Relaxed structures: Ba4PbSn3O12

In Ba4PbSn3O12, one Sn atom in 6 was replaced by Al, Cr or Ge. All runs used one cell of 40 atoms, in which the atoms and the lattice relaxed.

Ba4PbSn3O12 (Im-3m), relaxed in r2SCAN (our DFT code):
{"group": "Im-3m", "cell": {"a": 8.34}, "sites": [["Ba", "8c", 0.25, 0.25, 0.25], ["O", "12d", 0, 0.25, 0.5], ["O", "12e", 0, 0, 0.2561], ["Pb", "2a", 0, 0, 0], ["Sn", "6b", 0, 0, 0.5]]}

Ba4PbSn3O12 (Im-3m), relaxed in PBEsol (our DFT code):
{"group": "Im-3m", "cell": {"a": 8.323}, "sites": [["Ba", "8c", 0.25, 0.25, 0.25], ["O", "12d", 0, 0.25, 0.5], ["O", "12e", 0, 0, 0.256], ["Pb", "2a", 0, 0, 0], ["Sn", "6b", 0, 0, 0.5]]}

Ba4PbSn3O12 (Im-3m), relaxed in optB88-vdW (VASP):
{"group": "Im-3m", "cell": {"a": 8.415}, "sites": [["Ba", "8c", 0.25, 0.25, 0.25], ["O", "12d", 0, 0.25, 0.5], ["O", "12e", 0, 0, 0.2569], ["Pb", "2a", 0, 0, 0], ["Sn", "6b", 0, 0, 0.5]]}

Ba4PbSn3O12 (Im-3m), relaxed in r2SCAN+rVV10 (our DFT code):
{"group": "Im-3m", "cell": {"a": 8.313}, "sites": [["Ba", "8c", 0.25, 0.25, 0.25], ["O", "12d", 0, 0.25, 0.5], ["O", "12e", 0, 0, 0.256], ["Pb", "2a", 0, 0, 0], ["Sn", "6b", 0, 0, 0.5]]}

Al substituting for Sn in Ba4PbSn3O12 (Im-3m), 1 in 6, relaxed in r2SCAN (our DFT code):
{"group": "P4/mmm", "cell": {"a": 8.305, "c": 8.274}, "sites": [["Al", "1b", 0, 0, 0.5], ["Ba", "8r", 0.2469, 0.2469, 0.2533], ["O", "2g", 0, 0, 0.2673], ["O", "2h", 0.5, 0.5, 0.2445], ["O", "4i", 0, 0.5, 0.2503], ["O", "4l", 0, 0.2554, 0], ["O", "4m", 0, 0.2434, 0.5], ["O", "4n", 0.2493, 0.5, 0], ["O", "4o", 0.2434, 0.5, 0.5], ["Pb", "1a", 0, 0, 0], ["Pb", "1d", 0.5, 0.5, 0.5], ["Sn", "1c", 0.5, 0.5, 0], ["Sn", "2e", 0, 0.5, 0.5], ["Sn", "2f", 0, 0.5, 0]]}

Al substituting for Sn in Ba4PbSn3O12 (Im-3m), 1 in 6, relaxed in PBEsol (our DFT code):
{"group": "P4/mmm", "cell": {"a": 8.283, "c": 8.255}, "sites": [["Al", "1b", 0, 0, 0.5], ["Ba", "8r", 0.2465, 0.2465, 0.2537], ["O", "2g", 0, 0, 0.2669], ["O", "2h", 0.5, 0.5, 0.2447], ["O", "4i", 0, 0.5, 0.2503], ["O", "4l", 0, 0.2554, 0], ["O", "4m", 0, 0.2429, 0.5], ["O", "4n", 0.2494, 0.5, 0], ["O", "4o", 0.2436, 0.5, 0.5], ["Pb", "1a", 0, 0, 0], ["Pb", "1d", 0.5, 0.5, 0.5], ["Sn", "1c", 0.5, 0.5, 0], ["Sn", "2e", 0, 0.5, 0.5], ["Sn", "2f", 0, 0.5, 0]]}

Al substituting for Sn in Ba4PbSn3O12 (Im-3m), 1 in 6, relaxed in r2SCAN+rVV10 (our DFT code):
{"group": "P4/mmm", "cell": {"a": 8.278, "c": 8.248}, "sites": [["Al", "1b", 0, 0, 0.5], ["Ba", "8r", 0.2472, 0.2472, 0.2531], ["O", "2g", 0, 0, 0.2671], ["O", "2h", 0.5, 0.5, 0.2447], ["O", "4i", 0, 0.5, 0.2503], ["O", "4l", 0, 0.2554, 0], ["O", "4m", 0, 0.2432, 0.5], ["O", "4n", 0.2493, 0.5, 0], ["O", "4o", 0.2435, 0.5, 0.5], ["Pb", "1a", 0, 0, 0], ["Pb", "1d", 0.5, 0.5, 0.5], ["Sn", "1c", 0.5, 0.5, 0], ["Sn", "2e", 0, 0.5, 0.5], ["Sn", "2f", 0, 0.5, 0]]}

Cr substituting for Sn in Ba4PbSn3O12 (Im-3m), 1 in 6, spin-polarized, relaxed in r2SCAN (our DFT code):
{"group": "P4/mmm", "cell": {"a": 8.301, "c": 8.274}, "sites": [["Ba", "8r", 0.2471, 0.2471, 0.2542], ["Cr", "1b", 0, 0, 0.5], ["O", "2g", 0, 0, 0.2697], ["O", "2h", 0.5, 0.5, 0.2446], ["O", "4i", 0, 0.5, 0.2503], ["O", "4l", 0, 0.2542, 0], ["O", "4m", 0, 0.2431, 0.5], ["O", "4n", 0.249, 0.5, 0], ["O", "4o", 0.2433, 0.5, 0.5], ["Pb", "1a", 0, 0, 0], ["Pb", "1d", 0.5, 0.5, 0.5], ["Sn", "1c", 0.5, 0.5, 0], ["Sn", "2e", 0, 0.5, 0.5], ["Sn", "2f", 0, 0.5, 0]]}

Cr substituting for Sn in Ba4PbSn3O12 (Im-3m), 1 in 6, spin-polarized, relaxed in PBEsol (our DFT code):
{"group": "P4/mmm", "cell": {"a": 8.28, "c": 8.254}, "sites": [["Ba", "8r", 0.2469, 0.2469, 0.2545], ["Cr", "1b", 0, 0, 0.5], ["O", "2g", 0, 0, 0.2715], ["O", "2h", 0.5, 0.5, 0.2448], ["O", "4i", 0, 0.5, 0.2507], ["O", "4l", 0, 0.2541, 0], ["O", "4m", 0, 0.2407, 0.5], ["O", "4n", 0.249, 0.5, 0], ["O", "4o", 0.243, 0.5, 0.5], ["Pb", "1a", 0, 0, 0], ["Pb", "1d", 0.5, 0.5, 0.5], ["Sn", "1c", 0.5, 0.5, 0], ["Sn", "2e", 0, 0.5, 0.5], ["Sn", "2f", 0, 0.5, 0]]}

Cr substituting for Sn in Ba4PbSn3O12 (Im-3m), 1 in 6, spin-polarized, relaxed in r2SCAN+rVV10 (our DFT code):
{"group": "P4/mmm", "cell": {"a": 8.273, "c": 8.247}, "sites": [["Ba", "8r", 0.2472, 0.2472, 0.2541], ["Cr", "1b", 0, 0, 0.5], ["O", "2g", 0, 0, 0.2694], ["O", "2h", 0.5, 0.5, 0.2447], ["O", "4i", 0, 0.5, 0.2504], ["O", "4l", 0, 0.2542, 0], ["O", "4m", 0, 0.2429, 0.5], ["O", "4n", 0.2491, 0.5, 0], ["O", "4o", 0.2434, 0.5, 0.5], ["Pb", "1a", 0, 0, 0], ["Pb", "1d", 0.5, 0.5, 0.5], ["Sn", "1c", 0.5, 0.5, 0], ["Sn", "2e", 0, 0.5, 0.5], ["Sn", "2f", 0, 0.5, 0]]}

Ge substituting for Sn in Ba4PbSn3O12 (Im-3m), 1 in 6, relaxed in r2SCAN (our DFT code):
{"group": "P4/mmm", "cell": {"a": 8.295, "c": 8.275}, "sites": [["Ba", "8r", 0.2468, 0.2468, 0.2538], ["Ge", "1b", 0, 0, 0.5], ["O", "2g", 0, 0, 0.2701], ["O", "2h", 0.5, 0.5, 0.2449], ["O", "4i", 0, 0.5, 0.2508], ["O", "4l", 0, 0.2543, 0], ["O", "4m", 0, 0.2403, 0.5], ["O", "4n", 0.249, 0.5, 0], ["O", "4o", 0.2427, 0.5, 0.5], ["Pb", "1a", 0, 0, 0], ["Pb", "1d", 0.5, 0.5, 0.5], ["Sn", "1c", 0.5, 0.5, 0], ["Sn", "2e", 0, 0.5, 0.5], ["Sn", "2f", 0, 0.5, 0]]}

Ge substituting for Sn in Ba4PbSn3O12 (Im-3m), 1 in 6, relaxed in PBEsol (our DFT code):
{"group": "P4/mmm", "cell": {"a": 8.278, "c": 8.26}, "sites": [["Ba", "8r", 0.2468, 0.2468, 0.2537], ["Ge", "1b", 0, 0, 0.5], ["O", "2g", 0, 0, 0.2692], ["O", "2h", 0.5, 0.5, 0.245], ["O", "4i", 0, 0.5, 0.2508], ["O", "4l", 0, 0.2543, 0], ["O", "4m", 0, 0.2401, 0.5], ["O", "4n", 0.2491, 0.5, 0], ["O", "4o", 0.2429, 0.5, 0.5], ["Pb", "1a", 0, 0, 0], ["Pb", "1d", 0.5, 0.5, 0.5], ["Sn", "1c", 0.5, 0.5, 0], ["Sn", "2e", 0, 0.5, 0.5], ["Sn", "2f", 0, 0.5, 0]]}

Ge substituting for Sn in Ba4PbSn3O12 (Im-3m), 1 in 6, relaxed in optB88-vdW (VASP):
{"group": "P4/mmm", "cell": {"a": 8.376, "c": 8.352}, "sites": [["Ba", "8r", 0.2471, 0.2471, 0.2532], ["Ge", "1b", 0, 0, 0.5], ["O", "2g", 0, 0, 0.2684], ["O", "2h", 0.5, 0.5, 0.2439], ["O", "4i", 0, 0.5, 0.2509], ["O", "4l", 0, 0.2557, 0], ["O", "4m", 0, 0.2408, 0.5], ["O", "4n", 0.2492, 0.5, 0], ["O", "4o", 0.2421, 0.5, 0.5], ["Pb", "1a", 0, 0, 0], ["Pb", "1d", 0.5, 0.5, 0.5], ["Sn", "1c", 0.5, 0.5, 0], ["Sn", "2e", 0, 0.5, 0.5], ["Sn", "2f", 0, 0.5, 0]]}

Ge substituting for Sn in Ba4PbSn3O12 (Im-3m), 1 in 6, relaxed in r2SCAN+rVV10 (our DFT code):
{"group": "P4/mmm", "cell": {"a": 8.268, "c": 8.249}, "sites": [["Ba", "8r", 0.2469, 0.2469, 0.2536], ["Ge", "1b", 0, 0, 0.5], ["O", "2g", 0, 0, 0.2695], ["O", "2h", 0.5, 0.5, 0.245], ["O", "4i", 0, 0.5, 0.2508], ["O", "4l", 0, 0.2543, 0], ["O", "4m", 0, 0.2402, 0.5], ["O", "4n", 0.2491, 0.5, 0], ["O", "4o", 0.2429, 0.5, 0.5], ["Pb", "1a", 0, 0, 0], ["Pb", "1d", 0.5, 0.5, 0.5], ["Sn", "1c", 0.5, 0.5, 0], ["Sn", "2e", 0, 0.5, 0.5], ["Sn", "2f", 0, 0.5, 0]]}
